Relaxed structures: Al3BNP3

The amount of S in Al3BNP3 was varied, by putting it in place of one N atom in cells of 48 and 32 atoms. In each cell the atoms and the lattice relaxed.

S substituting for N in Al3BNP3 (Cm), 16.7% S, relaxed in r2SCAN:
48
Lattice="4.8461 5.3195 6.1877 4.8461 -5.3195 6.1877 6.8913 -5.3195 -6.1003" pbc="T T T"
Al 7.054 -5.319 -5.77
P 4.515 -3.487 -3.446
B 6.549 -3.519 -3.338
P 6.828 -5.319 -2.135
Al 9.054 -5.319 -1.481
Al 9.163 -1.791 -1.536
P 3.635 -1.79 -0.265
P 9.557 -7.094 -0.169
P 9.557 -3.545 -0.169
Al 5.889 -2.116 0.117
Al 11.801 -7.103 0.445
Al 5.918 -5.319 0.36
Al 11.801 -3.536 0.445
S 6.304 0 1.338
N 6.312 -3.608 1.377
N 12.202 -8.853 1.467
N 12.184 -5.319 1.47
N 12.202 -1.786 1.467
Al 8.228 -7.082 1.697
Al 8.228 -3.557 1.697
Al 2.372 -1.788 1.653
Al 8.572 0 1.692
P 9.339 -5.319 2.694
P 9.362 -1.833 2.742
P 3.361 0 2.712
B 11.36 -5.319 2.828
B 5.474 -3.59 2.768
B 11.395 -1.8 2.849
B 5.283 0 3.146
P 5.863 -5.319 3.947
P 11.75 -7.12 4.012
P 11.75 -3.519 4.012
P 5.784 -1.786 4.056
P 5.784 1.786 4.056
Al 8.117 -5.319 4.582
Al 8.055 -1.738 4.596
Al 8.055 1.738 4.596
Al 14.009 -3.528 4.651
P 14.538 -5.319 5.929
P 8.481 -3.529 5.923
P 8.52 0 5.964
Al 10.735 -3.204 6.305
N 11.159 -1.711 7.565
Al 7.218 -3.531 7.841
Al 7.199 0 7.839
P 8.306 -1.764 8.831
P 8.306 1.764 8.831
B 10.321 -1.73 8.955

S substituting for N in Al3BNP3 (Cm), 16.7% S, relaxed in PBEsol:
48
Lattice="4.8462 5.2894 6.1724 4.8462 -5.2894 6.1724 6.8769 -5.2894 -6.0738" pbc="T T T"
Al 7.044 -5.289 -5.754
P 4.529 -3.462 -3.423
B 6.543 -3.506 -3.329
P 6.806 -5.289 -2.139
Al 9.037 -5.289 -1.468
Al 9.149 -1.784 -1.526
P 3.62 -1.778 -0.248
P 9.541 -7.054 -0.143
P 9.541 -3.525 -0.143
Al 5.881 -2.115 0.109
Al 11.798 -7.064 0.447
Al 5.922 -5.289 0.362
Al 11.798 -3.515 0.447
S 6.281 0 1.34
N 6.3 -3.588 1.39
N 12.182 -8.811 1.47
N 12.165 -5.289 1.475
N 12.182 -1.768 1.47
Al 8.208 -7.043 1.72
Al 8.208 -3.536 1.72
Al 2.36 -1.783 1.669
Al 8.548 0 1.714
P 9.353 -5.289 2.692
P 9.375 -1.828 2.749
P 3.373 0 2.706
B 11.355 -5.289 2.827
B 5.48 -3.561 2.767
B 11.39 -1.783 2.843
B 5.293 0 3.11
P 5.852 -5.289 3.936
P 11.736 -7.078 3.988
P 11.736 -3.501 3.988
P 5.774 -1.782 4.026
P 5.774 1.782 4.026
Al 8.112 -5.289 4.567
Al 13.995 -3.505 4.646
Al 8.046 -1.726 4.586
Al 8.046 1.726 4.586
P 14.518 -5.289 5.934
P 8.466 -3.511 5.924
P 8.514 0 5.971
Al 10.728 -3.174 6.281
N 11.146 -1.702 7.562
Al 7.206 -3.506 7.841
Al 7.187 0 7.84
P 8.327 -1.753 8.813
P 8.327 1.753 8.813
B 10.326 -1.728 8.939

S substituting for N in Al3BNP3 (Cm), 16.7% S, relaxed in HSE06:
48
Lattice="4.8427 5.3039 6.1732 4.8427 -5.3039 6.1732 6.8802 -5.3039 -6.0811" pbc="T T T"
Al 7.058 -5.304 -5.749
P 4.518 -3.474 -3.431
B 6.543 -3.505 -3.329
P 6.815 -5.304 -2.138
Al 9.04 -5.304 -1.477
Al 9.154 -1.785 -1.529
P 3.627 -1.785 -0.258
P 9.539 -7.072 -0.16
P 9.539 -3.536 -0.16
Al 5.881 -2.116 0.114
Al 5.908 -5.304 0.366
Al 11.784 -7.081 0.455
Al 11.784 -3.527 0.455
S 6.293 0 1.344
N 6.304 -3.598 1.377
N 12.185 -8.82 1.469
N 12.167 -5.304 1.471
N 12.185 -1.788 1.469
Al 8.212 -7.062 1.704
Al 8.212 -3.546 1.704
Al 2.363 -1.781 1.654
Al 8.562 0 1.698
P 9.336 -5.304 2.693
P 9.361 -1.83 2.742
P 3.367 0 2.707
B 11.35 -5.304 2.829
B 5.473 -3.576 2.761
B 11.385 -1.799 2.844
B 5.29 0 3.121
P 5.854 -5.304 3.929
P 11.739 -7.095 3.997
P 11.739 -3.512 3.997
P 5.776 -1.786 4.036
P 5.776 1.786 4.036
Al 8.104 -5.304 4.572
Al 13.997 -3.519 4.644
Al 8.044 -1.734 4.586
Al 8.044 1.734 4.586
P 14.53 -5.304 5.924
P 8.47 -3.518 5.915
P 8.506 0 5.957
Al 10.724 -3.188 6.288
N 11.146 -1.705 7.55
Al 7.205 -3.523 7.828
Al 7.186 0 7.83
P 8.307 -1.761 8.809
P 8.307 1.761 8.809
B 10.316 -1.728 8.934

S substituting for N in Al3BNP3 (Cm), 25% S, relaxed in r2SCAN:
32
Lattice="5.8915 -5.3572 0.0404 4.859 1.7831 6.1949 -6.9129 -1.7763 6.108" pbc="T T T"
Al 0.08 -0.047 0.356
N 0.459 -1.762 1.404
Al 2.38 -1.796 1.67
P 3.462 -3.577 2.651
B 5.492 -3.589 2.768
B -0.384 -1.75 2.765
P -0.028 -3.602 3.912
P -0.047 0.062 3.934
P 5.836 -1.814 4.033
Al 2.227 -3.573 4.549
Al -3.628 -1.806 4.528
Al 2.183 0.035 4.618
P 2.773 -1.782 5.84
P 2.623 -5.348 5.895
P -3.237 -3.583 5.871
P 8.581 -3.549 5.96
Al -0.988 -3.925 6.242
Al 4.874 -4.996 6.288
Al 4.99 -1.731 6.538
S -0.587 -1.785 7.444
N -0.574 -5.419 7.498
N 5.313 -3.515 7.542
Al 1.345 -5.358 7.803
Al 7.234 -3.553 7.819
Al 1.674 -1.787 7.804
P 2.486 -3.626 8.84
P -3.52 -1.779 8.822
P 2.471 0.064 8.829
B 4.498 -3.572 8.934
B -1.584 -1.79 9.249
P -1.057 -0.006 10.184
Al 1.192 -3.562 10.71

S substituting for N in Al3BNP3 (Cm), 25% S, relaxed in PBEsol:
32
Lattice="5.8778 -5.3171 0.0528 4.8642 1.7735 6.1866 -6.8942 -1.7745 6.0816" pbc="T T T"
Al 0.095 -0.05 0.348
N 0.455 -1.756 1.404
Al 2.367 -1.784 1.698
P 3.479 -3.556 2.656
B 5.492 -3.561 2.768
B -0.374 -1.745 2.756
P -0.031 -3.573 3.881
P -0.047 0.056 3.906
P 5.828 -1.806 4.015
Al 2.224 -3.554 4.54
Al -3.62 -1.803 4.505
Al 2.184 0.037 4.613
P 2.779 -1.775 5.841
P 2.608 -5.32 5.905
P -3.237 -3.564 5.872
P 8.579 -3.517 5.977
Al -0.979 -3.918 6.209
Al 4.866 -4.947 6.265
Al 5.002 -1.716 6.525
S -0.593 -1.777 7.424
N -0.573 -5.393 7.487
N 5.31 -3.486 7.536
Al 1.336 -5.321 7.814
Al 7.224 -3.528 7.827
Al 1.668 -1.778 7.803
P 2.517 -3.607 8.83
P -3.485 -1.773 8.799
P 2.502 0.068 8.812
B 4.515 -3.547 8.916
B -1.553 -1.781 9.2
P -1.042 0 10.134
Al 1.203 -3.541 10.684

S substituting for N in Al3BNP3 (Cm), 25% S, relaxed in HSE06:
32
Lattice="5.8737 -5.3304 0.0481 4.8551 1.7771 6.1912 -6.893 -1.7775 6.0952" pbc="T T T"
Al 0.088 -0.049 0.356
N 0.458 -1.76 1.406
Al 2.37 -1.786 1.683
P 3.461 -3.563 2.657
B 5.484 -3.567 2.77
B -0.378 -1.749 2.762
P -0.031 -3.586 3.897
P -0.046 0.059 3.922
P 5.826 -1.805 4.022
Al 2.22 -3.561 4.547
Al -3.618 -1.805 4.519
Al 2.181 0.033 4.618
P 2.769 -1.779 5.843
P 2.609 -5.329 5.9
P -3.236 -3.574 5.871
P 8.566 -3.531 5.97
Al -0.985 -3.925 6.227
Al 4.861 -4.964 6.28
Al 4.986 -1.721 6.536
S -0.59 -1.779 7.437
N -0.573 -5.401 7.496
N 5.305 -3.496 7.538
Al 1.338 -5.337 7.807
Al 7.218 -3.536 7.823
Al 1.667 -1.782 7.803
P 2.494 -3.613 8.837
P -3.499 -1.777 8.815
P 2.481 0.063 8.823
B 4.501 -3.559 8.925
B -1.56 -1.783 9.218
P -1.044 -0.002 10.154
Al 1.196 -3.553 10.701
